Relaxed structures from a DFT study of interstitial Si in ZnTe (F-43m)

They can include metastable forms and reference structures, such as a clean host or a free molecule. Learned potentials proposed many of the starting structures, and made any amorphous part.

A periodic cell (1 Si, 27 Te and 27 Zn atoms, charge +4), relaxed in HSE06:
55
Lattice="9.1221 0 -9.1221 0 9.1221 -9.1221 9.1221 9.1221 0" pbc="T T T"
Te 10.609 10.701 -16.753
Te 16.813 16.838 -16.813
Te 13.689 13.743 -16.71
Zn 12.195 9.169 -15.154
Zn 15.215 12.234 -15.208
Zn 9.241 6.109 -15.047
Te 7.653 10.662 -13.683
Te 13.679 10.755 -13.677
Te 16.714 13.743 -13.684
Te 10.651 13.751 -13.673
Te 13.694 16.708 -13.693
Te 10.671 7.703 -13.642
Zn 9.198 3.166 -12.187
Zn 15.162 9.167 -12.195
Zn 6.116 6.149 -12.124
Zn 12.148 6.145 -12.145
Zn 9.124 9.164 -12.103
Zn 12.147 12.236 -12.143
Te 13.647 7.702 -10.672
Te 10.652 10.699 -10.653
Te 7.529 13.66 -10.708
Te 10.636 4.645 -10.637
Te 7.61 7.65 -10.635
Te 4.563 10.664 -10.592
Te 16.754 10.696 -10.609
Te 13.671 13.749 -10.648
Te 10.554 16.858 -10.56
Zn 12.19 3.172 -9.193
Zn 15.055 6.114 -9.234
Si 9.12 0.172 -9.116
Zn 9.12 6.161 -9.125
Zn 6.136 9.157 -9.118
Zn 12.105 9.162 -9.124
Zn 9.116 12.081 -9.114
Zn 9.148 15.018 -9.148
Zn 6.053 3.173 -9.049
Zn 3.187 6.113 -8.995
Te 13.684 10.658 -7.656
Te 7.602 4.652 -7.608
Te 10.63 7.648 -7.616
Te 4.587 7.712 -7.564
Te 7.579 10.693 -7.582
Te 10.703 13.659 -7.53
Zn 9.047 3.18 -6.051
Zn 6.087 6.147 -6.095
Zn 12.127 6.153 -6.118
Zn 9.117 9.155 -6.139
Zn 5.952 0.181 -5.949
Zn 3.195 2.925 -5.935
Te 4.556 4.652 -4.56
Te 7.559 7.707 -4.596
Te 10.59 10.661 -4.568
Zn 3.206 0.199 -3.206
Zn 5.937 2.931 -3.191
Zn 8.998 6.119 -3.188

A periodic cell (1 Si, 27 Te and 27 Zn atoms, charge +3, net moment 1 μB), relaxed in HSE06:
55
Lattice="9.1221 0 -9.1221 0 9.1221 -9.1221 9.1221 9.1221 0" pbc="T T T"
Te 10.625 10.746 -16.74
Te 13.667 13.726 -16.705
Te 16.744 16.741 -16.735
Zn 12.171 9.184 -15.185
Zn 15.199 12.226 -15.196
Zn 9.181 6.105 -15.061
Te 10.66 7.69 -13.666
Te 7.648 10.669 -13.692
Te 13.676 10.718 -13.68
Te 10.654 13.734 -13.691
Te 16.705 13.726 -13.668
Te 13.69 16.729 -13.691
Zn 9.18 3.165 -12.177
Zn 12.155 6.16 -12.15
Zn 15.189 9.19 -12.169
Zn 12.16 12.23 -12.16
Zn 6.108 6.152 -12.133
Zn 9.129 9.165 -12.118
Te 13.671 7.69 -10.66
Te 10.654 10.704 -10.655
Te 7.536 13.676 -10.702
Te 13.689 13.733 -10.658
Te 10.644 4.65 -10.643
Te 7.606 7.656 -10.634
Te 4.556 10.671 -10.599
Te 16.726 10.77 -10.636
Te 10.636 16.762 -10.627
Zn 12.175 3.162 -9.176
Zn 15.068 6.109 -9.175
Si 9.111 0.171 -9.13
Zn 6.062 3.171 -9.066
Zn 3.175 6.112 -9.058
Zn 9.12 6.157 -9.122
Zn 6.121 9.162 -9.111
Zn 12.121 9.165 -9.129
Zn 9.119 12.117 -9.115
Zn 9.14 15.097 -9.136
Te 7.596 4.653 -7.598
Te 4.57 7.694 -7.577
Te 10.632 7.655 -7.61
Te 7.581 10.701 -7.583
Te 13.692 10.666 -7.647
Te 10.701 13.676 -7.537
Zn 9.067 3.168 -6.068
Zn 6.088 6.162 -6.087
Zn 12.133 6.154 -6.109
Zn 9.112 9.161 -6.121
Zn 5.988 0.155 -5.984
Zn 3.177 2.941 -5.952
Te 4.559 4.646 -4.561
Te 7.576 7.694 -4.569
Te 10.598 10.669 -4.558
Zn 3.166 0.17 -3.164
Zn 5.954 2.946 -3.173
Zn 9.062 6.118 -3.169

A periodic cell (1 Si, 27 Te and 27 Zn atoms, charge +4), relaxed in DD-RSH-CAM:
55
Lattice="9.1221 0 -9.1221 0 9.1221 -9.1221 9.1221 9.1221 0" pbc="T T T"
Te 10.603 10.702 -16.757
Te 16.81 16.852 -16.806
Te 13.689 13.745 -16.708
Zn 12.197 9.175 -15.155
Zn 15.213 12.234 -15.208
Zn 9.241 6.11 -15.043
Te 7.654 10.661 -13.684
Te 13.679 10.762 -13.674
Te 16.711 13.742 -13.683
Te 10.653 13.754 -13.673
Te 13.691 16.705 -13.692
Te 10.675 7.708 -13.641
Zn 9.2 3.165 -12.19
Zn 15.162 9.171 -12.196
Zn 6.115 6.147 -12.126
Zn 12.15 6.141 -12.147
Zn 9.122 9.162 -12.102
Zn 12.146 12.239 -12.144
Te 13.645 7.705 -10.675
Te 10.656 10.698 -10.657
Te 7.53 13.654 -10.708
Te 13.673 13.75 -10.651
Te 10.636 4.647 -10.635
Te 7.607 7.649 -10.634
Te 4.563 10.661 -10.591
Te 16.758 10.7 -10.605
Te 10.563 16.868 -10.567
Zn 12.193 3.171 -9.193
Zn 15.053 6.115 -9.235
Si 9.122 0.175 -9.12
Zn 9.12 6.161 -9.123
Zn 6.136 9.157 -9.119
Zn 12.104 9.16 -9.124
Zn 9.116 12.07 -9.115
Zn 9.143 15.028 -9.144
Zn 6.05 3.172 -9.047
Zn 3.191 6.114 -8.996
Te 13.683 10.655 -7.655
Te 7.602 4.653 -7.607
Te 10.631 7.647 -7.613
Te 4.589 7.714 -7.562
Te 7.576 10.693 -7.579
Te 10.702 13.654 -7.532
Zn 6.086 6.144 -6.094
Zn 12.127 6.15 -6.117
Zn 9.117 9.154 -6.14
Zn 5.958 0.169 -5.955
Zn 9.046 3.18 -6.049
Zn 3.192 2.926 -5.938
Te 4.557 4.651 -4.561
Te 7.559 7.708 -4.598
Te 10.59 10.657 -4.57
Zn 3.196 0.184 -3.196
Zn 5.937 2.931 -3.189
Zn 8.998 6.12 -3.191

A periodic cell (1 Si, 27 Te and 27 Zn atoms, charge +3, net moment 1 μB), relaxed in DD-RSH-CAM:
55
Lattice="9.1221 0 -9.1221 0 9.1221 -9.1221 9.1221 9.1221 0" pbc="T T T"
Te 10.612 10.733 -16.753
Te 13.668 13.725 -16.704
Te 16.745 16.764 -16.736
Zn 12.165 9.191 -15.19
Zn 15.197 12.224 -15.195
Zn 9.178 6.11 -15.061
Te 10.661 7.695 -13.668
Te 7.655 10.666 -13.695
Te 13.676 10.716 -13.68
Te 10.656 13.733 -13.69
Te 16.703 13.725 -13.669
Te 13.69 16.724 -13.692
Zn 9.177 3.161 -12.173
Zn 15.194 9.196 -12.165
Zn 12.162 12.228 -12.162
Zn 6.109 6.151 -12.132
Zn 12.153 6.162 -12.149
Zn 9.13 9.163 -12.116
Te 13.674 7.695 -10.661
Te 10.657 10.706 -10.657
Te 7.535 13.672 -10.704
Te 13.687 13.733 -10.66
Te 10.643 4.65 -10.642
Te 7.606 7.655 -10.634
Te 4.554 10.668 -10.592
Te 16.739 10.758 -10.622
Te 10.637 16.784 -10.626
Zn 12.17 3.158 -9.172
Zn 15.069 6.114 -9.171
Si 9.11 0.17 -9.131
Zn 6.066 3.168 -9.07
Zn 3.175 6.118 -9.061
Zn 9.12 6.156 -9.122
Zn 6.122 9.16 -9.11
Zn 12.119 9.163 -9.131
Zn 9.119 12.11 -9.115
Zn 9.139 15.105 -9.136
Te 13.695 10.663 -7.654
Te 7.597 4.653 -7.599
Te 4.567 7.699 -7.575
Te 10.632 7.654 -7.61
Te 7.578 10.702 -7.58
Te 10.703 13.672 -7.536
Zn 9.072 3.164 -6.072
Zn 6.089 6.164 -6.088
Zn 12.132 6.152 -6.109
Zn 9.111 9.159 -6.123
Zn 5.99 0.148 -5.986
Zn 3.177 2.937 -5.952
Te 4.559 4.65 -4.561
Te 7.575 7.699 -4.567
Te 10.591 10.665 -4.555
Zn 3.163 0.162 -3.161
Zn 5.954 2.942 -3.174
Zn 9.065 6.124 -3.169

A periodic cell (1 Si, 27 Te and 27 Zn atoms, charge +2), relaxed in DD-RSH-CAM:
55
Lattice="9.1221 0 -9.1221 0 9.1221 -9.1221 9.1221 9.1221 0" pbc="T T T"
Te 10.641 10.637 -16.729
Te 13.693 13.675 -16.7
Te 16.725 16.72 -16.728
Te 10.65 7.591 -13.681
Te 7.595 10.646 -13.685
Te 13.683 10.66 -13.682
Te 10.673 13.676 -13.673
Si 13.675 13.664 -13.678
Te 16.693 13.673 -13.695
Te 13.681 16.684 -13.686
Zn 9.122 9.127 -12.209
Zn 6.193 6.188 -12.054
Zn 12.048 12.045 -12.046
Te 13.679 7.59 -10.653
Te 4.561 10.645 -10.652
Te 7.59 13.676 -10.657
Te 13.671 13.674 -10.671
Te 10.645 4.56 -10.648
Te 7.661 7.662 -10.584
Te 10.574 10.572 -10.572
Te 16.726 10.638 -10.641
Te 10.64 16.723 -10.641
Zn 6.111 3.017 -9.109
Zn 9.124 6.045 -9.122
Zn 3.008 6.117 -9.099
Zn 6.037 9.128 -9.123
Zn 12.212 9.125 -9.119
Zn 9.123 12.218 -9.12
Te 10.582 7.663 -7.661
Te 7.669 10.576 -7.668
Te 7.6 4.561 -7.599
Te 4.565 7.592 -7.595
Te 13.684 10.647 -7.593
Te 10.655 13.678 -7.589
Zn 12.057 6.187 -6.195
Zn 6.193 12.05 -6.196
Zn 6.113 0.016 -6.111
Zn 9.114 3.016 -6.109
Zn 3.055 3.052 -6.068
Zn 0.021 6.115 -6.113
Zn 6.075 6.072 -6.073
Zn 3.012 9.109 -6.11
Zn 9.124 9.127 -6.034
Te 4.562 4.56 -4.561
Te 7.594 7.59 -4.565
Te 10.651 10.648 -4.561
Zn 6.07 3.05 -3.054
Zn 3.012 0.017 -3.013
Zn 0.012 3.017 -3.015
Zn 3.049 6.072 -3.05
Zn 9.101 6.116 -3.007
Zn 6.113 9.105 -3.01
Zn 0 0.002 0
Zn 3.015 3.017 -0.013
Zn 6.115 6.114 -0.025

A periodic cell (1 Si, 27 Te and 27 Zn atoms, charge +1, net moment 1 μB), relaxed in DD-RSH-CAM:
55
Lattice="9.1221 0 -9.1221 0 9.1221 -9.1221 9.1221 9.1221 0" pbc="T T T"
Te 10.622 10.667 -16.716
Te 13.719 13.698 -16.684
Te 16.768 16.698 -16.736
Zn 15.23 18.2 -15.255
Zn 12.174 9.189 -15.209
Te 16.976 13.65 -13.75
Te 10.699 7.645 -13.674
Te 7.544 10.589 -13.678
Te 13.689 10.736 -13.671
Te 10.412 13.66 -13.65
Te 13.678 16.678 -13.678
Si 13.716 13.831 -13.602
Zn 6.308 6.046 -12.168
Zn 9.114 9.115 -12.189
Zn 15.197 9.17 -12.151
Zn 11.972 12.138 -12.123
Zn 12.134 18.205 -12.11
Te 13.693 7.616 -10.651
Te 16.742 10.668 -10.66
Te 13.626 13.703 -10.674
Te 10.693 4.567 -10.618
Te 7.631 7.607 -10.619
Te 4.547 10.619 -10.641
Te 10.594 10.585 -10.598
Te 7.544 13.651 -10.622
Te 10.582 16.704 -10.641
Zn 15.186 12.145 -9.154
Zn 9.117 0.03 -9.122
Zn 3.01 6.135 -9.112
Zn 9.128 6.051 -9.119
Zn 15.213 6.114 -9.131
Zn 6.058 9.113 -9.129
Zn 12.181 9.106 -9.113
Zn 3.059 12.153 -9.095
Zn 9.119 12.191 -9.121
Te 7.543 4.569 -7.638
Te 4.544 7.623 -7.595
Te 10.621 7.6 -7.617
Te 7.643 10.589 -7.643
Te 13.694 10.617 -7.606
Te 10.705 13.648 -7.63
Zn 3.074 3.026 -6.074
Zn 8.999 2.997 -6.119
Zn 11.986 6.043 -6.076
Zn 0.156 6.135 -6.144
Zn 6.056 6.09 -6.086
Zn 9.131 9.112 -6.061
Zn 6.248 12.142 -6.127
Te 4.561 4.557 -4.562
Te 7.544 7.64 -4.578
Te 10.701 10.585 -4.574
Zn 0.126 2.991 -3.014
Zn 6.051 3.025 -3.048
Zn 3.062 6.09 -3.042
Zn 8.976 6.124 -2.999

A periodic cell (1 Si, 27 Te and 27 Zn atoms), relaxed in DD-RSH-CAM:
55
Lattice="9.1221 0 -9.1221 0 9.1221 -9.1221 9.1221 9.1221 0" pbc="T T T"
Te 10.517 10.691 -16.899
Te 13.601 13.639 -16.716
Te 16.263 16.698 -16.419
Zn 18.161 15.294 -15.253
Zn 15.131 12.126 -15.191
Te 13.522 10.514 -13.886
Te 10.583 7.626 -13.713
Te 10.602 13.666 -13.684
Te 16.693 13.659 -13.734
Te 7.558 10.693 -13.628
Te 13.58 16.696 -13.62
Zn 15.073 9.173 -12.269
Zn 12.164 12.084 -12.275
Zn 9.119 3.104 -12.184
Zn 12.13 6.154 -12.194
Zn 9.11 9.147 -12.167
Zn 15.206 15.188 -12.19
Zn 9.243 15.312 -12.084
Te 16.605 10.7 -10.765
Te 13.765 13.519 -10.751
Te 11.126 16.659 -10.788
Te 10.632 4.609 -10.675
Te 7.607 7.589 -10.682
Te 13.636 7.648 -10.654
Te 10.617 10.676 -10.661
Te 4.682 10.747 -10.601
Te 7.653 13.851 -10.564
Zn 6.099 3.033 -9.084
Zn 3.329 5.949 -9.136
Zn 9.122 6.11 -9.127
Zn 15.066 6.095 -9.086
Zn 17.524 8.975 -9.147
Zn 6.183 9.149 -9.132
Zn 12.124 9.17 -9.121
Zn 9.14 12.22 -9.127
Si 1.211 7.985 -8.364
Te 10.632 13.8 -7.654
Te 7.626 4.561 -7.605
Te 4.759 7.547 -7.631
Te 10.622 7.628 -7.602
Te 7.634 10.701 -7.597
Te 13.593 10.73 -7.59
Zn 2.866 8.931 -6.41
Zn 9.079 3.019 -6.072
Zn 3.002 3.188 -6.08
Zn 12.107 6.079 -6.09
Zn 9.132 9.17 -6.073
Zn 6.211 6.105 -6.01
Zn 5.825 0.167 -5.884
Te 10.65 10.721 -4.579
Te 4.58 4.636 -4.548
Te 7.67 7.658 -4.481
Zn 3.193 0.247 -3.095
Zn 6.156 3.214 -2.988
Zn 3.016 3.069 -0.063

A periodic cell (1 Si, 27 Te and 27 Zn atoms, charge -1, net moment 1 μB), relaxed in DD-RSH-CAM:
55
Lattice="9.1221 0 -9.1221 0 9.1221 -9.1221 9.1221 9.1221 0" pbc="T T T"
Te 13.746 13.665 -16.761
Te 10.699 10.671 -16.723
Te 16.52 16.746 -16.515
Zn 9.15 12.144 -15.204
Zn 12.248 15.172 -15.199
Zn 5.938 9.126 -15.021
Te 13.739 10.532 -13.774
Te 16.773 13.671 -13.795
Te 10.658 7.567 -13.744
Te 7.62 10.631 -13.686
Te 10.727 13.581 -13.736
Te 13.637 16.682 -13.583
Zn 9.154 9.099 -12.197
Zn 12.254 12.075 -12.221
Zn 6.105 12.165 -12.177
Zn 15.246 15.134 -12.227
Zn 9.34 15.233 -12.193
Si 11.486 16.276 -11.399
Te 16.725 10.69 -10.766
Te 10.685 4.58 -10.679
Te 7.622 7.56 -10.694
Te 13.741 7.572 -10.657
Te 10.688 10.6 -10.681
Te 4.592 10.657 -10.664
Te 13.872 13.472 -10.719
Te 7.65 13.652 -10.732
Te 9.642 16.369 -9.674
Zn 12.301 15.136 -9.428
Zn 6.093 9.09 -9.169
Zn 9.168 12.179 -9.173
Zn 6.191 15.187 -9.152
Zn 6.166 2.961 -9.095
Zn 9.158 6.096 -9.142
Zn 12.21 9.104 -9.143
Zn 8.765 0.339 -8.836
Te 4.574 7.508 -7.715
Te 7.652 10.6 -7.676
Te 10.753 13.677 -7.712
Te 7.655 4.54 -7.621
Te 10.708 7.565 -7.608
Te 13.717 10.605 -7.597
Zn 3.076 9.031 -6.178
Zn 12.193 12.194 -6.16
Zn 9.182 15.191 -6.224
Zn 6.12 6.091 -6.122
Zn 9.157 9.103 -6.116
Zn 6.128 12.104 -6.139
Te 10.639 10.716 -4.662
Te 4.601 4.552 -4.607
Te 7.694 7.538 -4.586
Zn 0.041 3.108 -3.108
Zn 3.095 6.095 -3.092
Zn 6.144 9.05 -3.093
Zn 2.839 0.186 -2.939
Zn 3.083 3.069 -0.034

A periodic cell (27 Te and 27 Zn atoms), relaxed in DD-RSH-CAM:
54
Lattice="9.1221 0 -9.1221 0 9.1221 -9.1221 9.1221 9.1221 0" pbc="T T T"
Te 10.629 10.672 -16.716
Te 13.674 13.721 -16.701
Te 16.707 16.712 -16.706
Zn 9.125 6.1 -15.194
Zn 12.156 9.152 -15.202
Zn 15.201 12.201 -15.199
Zn 15.187 18.218 -15.185
Te 10.633 7.626 -13.679
Te 7.572 10.654 -13.673
Te 13.679 10.662 -13.682
Te 10.626 13.702 -13.666
Te 16.704 13.723 -13.679
Te 13.652 16.76 -13.654
Zn 9.099 3.092 -12.151
Zn 6.059 6.116 -12.154
Zn 12.156 6.12 -12.156
Zn 9.109 9.153 -12.155
Zn 15.2 9.153 -12.157
Zn 12.159 12.184 -12.161
Te 10.628 4.593 -10.633
Te 7.587 7.625 -10.636
Te 13.676 7.626 -10.635
Te 4.546 10.68 -10.617
Te 10.639 10.659 -10.64
Te 16.715 10.671 -10.632
Te 7.591 13.699 -10.635
Te 13.664 13.703 -10.632
Te 10.617 16.76 -10.618
Zn 9.088 0.034 -9.088
Zn 6.059 3.065 -9.102
Zn 12.148 3.094 -9.1
Zn 3.028 6.116 -9.115
Zn 9.107 6.115 -9.11
Zn 15.196 6.104 -9.122
Zn 6.074 9.155 -9.112
Zn 12.154 9.152 -9.108
Zn 9.119 12.19 -9.12
Te 7.588 4.583 -7.594
Te 4.555 7.627 -7.598
Te 10.63 7.625 -7.588
Te 7.594 10.673 -7.595
Te 13.672 10.653 -7.576
Te 10.634 13.699 -7.595
Zn 3.035 3.069 -6.072
Zn 9.098 3.066 -6.061
Zn 6.071 6.109 -6.071
Zn 12.149 6.118 -6.055
Zn 9.11 9.153 -6.07
Te 4.551 4.584 -4.553
Te 7.593 7.625 -4.555
Te 10.617 10.68 -4.55
Zn 3.004 0.064 -3.005
Zn 6.068 3.07 -3.033
Zn 9.113 6.115 -3.025

A periodic cell (1 Si, 27 Te and 27 Zn atoms, charge -2), relaxed in HSE06:
55
Lattice="9.1221 0 -9.1221 0 9.1221 -9.1221 9.1221 9.1221 0" pbc="T T T"
Te 10.709 10.652 -16.813
Te 13.842 13.736 -16.821
Te 16.21 16.858 -16.219
Zn 9.154 12.083 -15.287
Zn 12.287 15.135 -15.23
Te 16.862 13.762 -13.894
Te 10.685 7.569 -13.828
Te 13.812 10.534 -13.832
Te 10.755 13.48 -13.846
Te 7.592 10.624 -13.703
Te 13.412 16.643 -13.402
Zn 9.151 9.064 -12.262
Zn 12.281 12.031 -12.289
Zn 15.259 15.12 -12.317
Zn 9.472 15.164 -12.275
Zn 6.135 12.169 -12.169
Si 11.136 16.321 -11.087
Te 13.88 13.457 -10.785
Te 7.73 13.611 -10.782
Te 10.704 4.59 -10.72
Te 7.619 7.549 -10.732
Te 13.806 7.566 -10.691
Te 10.727 10.535 -10.743
Te 16.8 10.639 -10.731
Te 4.603 10.681 -10.644
Zn 12.326 15.103 -9.472
Te 9.372 16.375 -9.291
Zn 9.174 6.094 -9.18
Zn 6.11 9.09 -9.172
Zn 12.245 9.064 -9.162
Zn 9.223 12.112 -9.221
Zn 15.298 12.065 -9.155
Zn 6.486 15.362 -9.215
Zn 12.249 3.144 -9.137
Zn 8.543 0.346 -8.568
Te 7.659 4.521 -7.666
Te 4.596 7.487 -7.74
Te 7.686 10.591 -7.681
Te 10.838 13.554 -7.74
Te 10.72 7.55 -7.622
Te 13.701 10.612 -7.606
Zn 9.326 15.436 -6.633
Zn 3.106 9.068 -6.229
Zn 6.18 12.173 -6.161
Zn 6.144 6.098 -6.146
Zn 9.178 9.095 -6.099
Zn 12.196 12.132 -6.103
Zn 5.623 0.104 -5.634
Te 4.629 4.536 -4.622
Te 7.731 7.492 -4.595
Te 10.657 10.66 -4.574
Zn 9.124 12.268 -3.152
Zn 3.123 6.111 -3.135
Zn 6.199 9.062 -3.119
Zn 2.659 0.18 -2.615

A periodic cell (1 Si, 27 Te and 27 Zn atoms), relaxed in HSE06:
55
Lattice="9.1221 0 -9.1221 0 9.1221 -9.1221 9.1221 9.1221 0" pbc="T T T"
Te 16.767 16.776 -16.773
Te 10.622 10.713 -16.737
Te 13.747 13.706 -16.697
Zn 6.13 9.119 -15.22
Zn 12.194 9.255 -15.206
Zn 15.29 12.252 -15.148
Zn 12.339 15.02 -14.879
Te 17.2 13.642 -13.977
Te 10.718 7.682 -13.694
Te 7.587 10.64 -13.675
Te 13.685 10.744 -13.634
Te 10.448 13.633 -13.649
Te 13.778 16.812 -13.535
Si 13.993 14.092 -12.919
Zn 6.798 5.94 -12.164
Zn 12.202 6.13 -12.165
Zn 9.11 9.115 -12.191
Zn 15.19 9.176 -12.159
Zn 3.051 9.166 -12.097
Zn 11.887 12.038 -12.142
Te 16.676 10.799 -10.713
Te 10.531 16.824 -10.671
Te 10.693 4.607 -10.633
Te 13.705 7.635 -10.627
Te 4.574 10.681 -10.604
Te 7.595 13.67 -10.606
Te 7.711 7.64 -10.542
Te 10.568 10.493 -10.545
Te 13.213 13.603 -10.477
Zn 9.052 0.166 -9.17
Zn 15.097 12.264 -9.186
Zn 12.197 3.111 -9.09
Zn 15.22 6.112 -9.119
Zn 2.888 6.311 -9.063
Zn 6.093 9.174 -9.105
Zn 9.123 12.151 -9.095
Zn 9.244 6.129 -9.024
Zn 12.16 9.05 -9.016
Te 7.538 4.618 -7.669
Te 10.73 13.661 -7.656
Te 4.55 7.676 -7.598
Te 7.632 10.623 -7.557
Te 13.716 10.629 -7.603
Te 10.783 7.484 -7.417
Zn 0.247 6.24 -6.27
Zn 3.096 3.045 -6.077
Zn 9.001 3.064 -6.145
Zn 6.067 6.129 -6.092
Zn 9.19 9.091 -6.088
Te 4.581 4.585 -4.562
Te 7.57 7.648 -4.569
Te 10.723 10.612 -4.577
Zn 0.147 3.048 -3.067
Zn 6.082 3.065 -3.033
Zn 9.026 6.111 -3.023

A periodic cell (1 Si, 27 Te and 27 Zn atoms, charge -2), relaxed in DD-RSH-CAM:
55
Lattice="9.1221 0 -9.1221 0 9.1221 -9.1221 9.1221 9.1221 0" pbc="T T T"
Te 10.722 10.649 -16.852
Te 13.856 13.757 -16.824
Te 16.194 16.844 -16.198
Zn 9.169 12.07 -15.303
Zn 12.291 15.146 -15.22
Te 16.867 13.785 -13.922
Te 10.676 7.562 -13.834
Te 13.805 10.531 -13.836
Te 10.752 13.479 -13.848
Te 7.598 10.621 -13.716
Te 13.364 16.656 -13.353
Zn 9.148 9.054 -12.266
Zn 12.276 12.031 -12.285
Zn 15.256 15.134 -12.331
Zn 9.461 15.167 -12.266
Zn 6.153 12.175 -12.187
Si 11.15 16.33 -11.084
Te 16.837 10.623 -10.759
Te 13.897 13.45 -10.793
Te 7.738 13.611 -10.782
Te 10.702 4.595 -10.725
Te 7.614 7.549 -10.729
Te 13.805 7.558 -10.686
Te 10.725 10.524 -10.748
Te 4.623 10.699 -10.649
Zn 12.328 15.087 -9.458
Te 9.373 16.367 -9.279
Zn 9.171 6.091 -9.176
Zn 6.106 9.09 -9.169
Zn 12.241 9.059 -9.159
Zn 15.322 12.048 -9.172
Zn 9.23 12.11 -9.223
Zn 6.485 15.351 -9.202
Zn 8.51 0.353 -8.547
Te 7.661 4.516 -7.668
Te 4.595 7.483 -7.739
Te 7.686 10.594 -7.682
Te 10.853 13.535 -7.74
Te 10.715 7.552 -7.615
Te 13.717 10.605 -7.618
Zn 9.313 15.406 -6.632
Zn 3.093 9.064 -6.236
Zn 6.175 12.171 -6.159
Zn 6.144 6.094 -6.146
Zn 9.174 9.097 -6.094
Zn 12.223 12.119 -6.105
Zn 5.593 0.104 -5.603
Te 4.631 4.54 -4.621
Te 7.728 7.491 -4.594
Te 10.665 10.666 -4.58
Zn 9.124 12.287 -3.174
Zn 3.116 6.118 -3.139
Zn 6.191 9.059 -3.118
Zn 2.618 0.238 -2.56
Zn 3.141 3.163 -0.022

A periodic cell (1 Si, 27 Te and 27 Zn atoms), relaxed in DD-RSH-CAM:
55
Lattice="9.1221 0 -9.1221 0 9.1221 -9.1221 9.1221 9.1221 0" pbc="T T T"
Te 16.769 16.778 -16.779
Te 10.621 10.714 -16.738
Te 13.745 13.709 -16.696
Zn 6.122 9.099 -15.213
Zn 12.199 9.266 -15.201
Zn 15.294 12.254 -15.149
Zn 12.338 15.018 -14.866
Te 17.219 13.647 -14
Te 10.722 7.689 -13.691
Te 7.579 10.635 -13.678
Te 10.433 13.63 -13.655
Te 13.687 10.758 -13.628
Te 13.816 16.782 -13.493
Si 13.998 14.063 -12.924
Zn 6.823 5.91 -12.151
Zn 12.201 6.129 -12.165
Zn 9.102 9.112 -12.192
Zn 15.188 9.178 -12.158
Zn 3.061 9.152 -12.097
Zn 11.868 12.036 -12.143
Te 16.668 10.816 -10.721
Te 10.515 16.833 -10.676
Te 10.687 4.612 -10.636
Te 13.707 7.636 -10.628
Te 4.569 10.685 -10.605
Te 7.595 13.667 -10.603
Te 7.707 7.64 -10.531
Te 10.566 10.483 -10.536
Te 13.195 13.622 -10.49
Zn 9.041 0.18 -9.175
Zn 15.077 12.275 -9.199
Zn 12.193 3.115 -9.09
Zn 15.219 6.11 -9.119
Zn 2.881 6.333 -9.065
Zn 6.088 9.178 -9.104
Zn 9.124 12.151 -9.092
Zn 9.253 6.133 -9.015
Zn 12.165 9.046 -9.01
Te 7.53 4.62 -7.682
Te 10.745 13.657 -7.666
Te 4.548 7.683 -7.592
Te 7.633 10.622 -7.555
Te 13.723 10.628 -7.601
Te 10.8 7.479 -7.398
Zn 0.267 6.254 -6.287
Zn 8.987 3.059 -6.157
Zn 3.099 3.043 -6.077
Zn 6.067 6.128 -6.093
Zn 9.192 9.089 -6.088
Te 4.582 4.586 -4.561
Te 7.565 7.652 -4.57
Te 10.733 10.604 -4.578
Zn 0.148 3.047 -3.077
Zn 6.083 3.064 -3.033
Zn 9.019 6.11 -3.024

A periodic cell (1 Si, 27 Te and 27 Zn atoms, charge +1, atomic moments summing to 0.5 μB), relaxed in r2SCAN+rVV10:
55
Lattice="9.1221 0 -9.1221 0 9.1221 -9.1221 9.1221 9.1221 0" pbc="T T T"
Te 13.743 13.666 -16.947
Te 16.736 16.7 -16.762
Te 10.653 10.656 -16.741
Zn 6.142 9.11 -15.247
Zn 12.144 9.148 -15.206
Zn 9.126 12.136 -15.206
Te 10.644 7.608 -13.686
Te 7.605 10.618 -13.688
Te 13.678 10.679 -13.684
Te 16.764 13.679 -13.714
Si 13.611 13.829 -13.714
Te 13.679 16.745 -13.688
Te 10.588 13.695 -13.629
Zn 9.116 9.111 -12.168
Zn 15.222 9.16 -12.154
Zn 6.063 6.032 -12.07
Zn 12.128 12.162 -12.038
Te 10.629 4.571 -10.674
Te 13.674 7.631 -10.683
Te 4.57 10.593 -10.683
Te 7.614 13.648 -10.685
Te 7.598 7.58 -10.646
Te 10.618 10.602 -10.607
Te 16.719 10.66 -10.625
Te 10.64 16.702 -10.596
Te 13.651 13.654 -10.44
Zn 9.122 0.021 -9.12
Zn 9.121 6.071 -9.126
Zn 6.075 9.112 -9.132
Zn 12.182 9.114 -9.111
Zn 9.122 12.18 -9.116
Zn 6.116 3.001 -9.017
Zn 3.008 6.114 -8.997
Te 7.624 4.572 -7.566
Te 4.577 7.629 -7.563
Te 10.636 7.593 -7.611
Te 7.625 10.605 -7.624
Te 13.678 10.6 -7.565
Te 10.635 13.648 -7.561
Zn 12.175 6.044 -6.225
Zn 6.116 12.17 -6.187
Zn 3.056 3.029 -6.055
Zn 0.029 6.11 -6.107
Zn 6.084 6.09 -6.06
Zn 9.129 9.115 -6.065
Te 4.562 4.558 -4.561
Te 7.592 7.616 -4.553
Te 10.642 10.624 -4.558
Zn 6.072 3.03 -3.068
Zn 3.046 6.092 -3.057
Zn 9.085 6.134 -2.994
Zn 12.101 9.11 -3.003
Zn 9.129 12.14 -3.035
Zn 3.018 3.001 -0.1
Zn 6.14 6.13 -0.135
